NbCr2CN2 (P3m1)

This crystal was derived from NbW2CN2 (P3m1; itself made from WN by substitution) by replacing W by Cr.

PBE: plane-wave DFT, gave the structure
SevenNet-0: machine-learned potential, relaxed for itself

Computing times, on virtual CPUs of a shared Intel Xeon (Granite Rapids) server
Method | k-points | One run
PBE | 14×14×4 | 40 s on 1 CPU
r2SCAN | 14×14×4 | 32 s on 1 CPU
SevenNet-0 | n/a | under 1 s on 1 CPU
One run is the wall time to compute the 6-atom cell from scratch, at fixed geometry with those k-points, plus any analysis of its bands, orbitals and charges, which differs between methods.

The density of states is a broadened average over interpolated bands, and can be 20% or more from the value at the Fermi level itself. The properties listed below are for a state with no moment on Cr. The formation energy's elemental references include diamond-cubic C.

The crystal is trigonal (P3m1). Its primitive cell in POSCAR format:
NbCr2CN2
1.0
2.8038 0 0
-1.4019 2.4281 0
0 0 8.1129
C N Nb Cr
1 2 1 2
Direct
0 0 0.6431
0 0 0.0233
0 0 0.3333
0.3333 0.6667 0.8341
0.3333 0.6667 0.1754
0.3333 0.6667 0.4908

Property | PBE | SevenNet-0
Formation energy (eV/atom) | −0.424 | −0.334
Volume per atom (Å³) | 9.21 | 9.64
Density of states at E_F (states/eV per atom) | 0.36 | n/a

It has no band gap in PBE, and the states at the Fermi level are mainly Cr d.

At 0 K, SevenNet-0 finds it unstable against strain.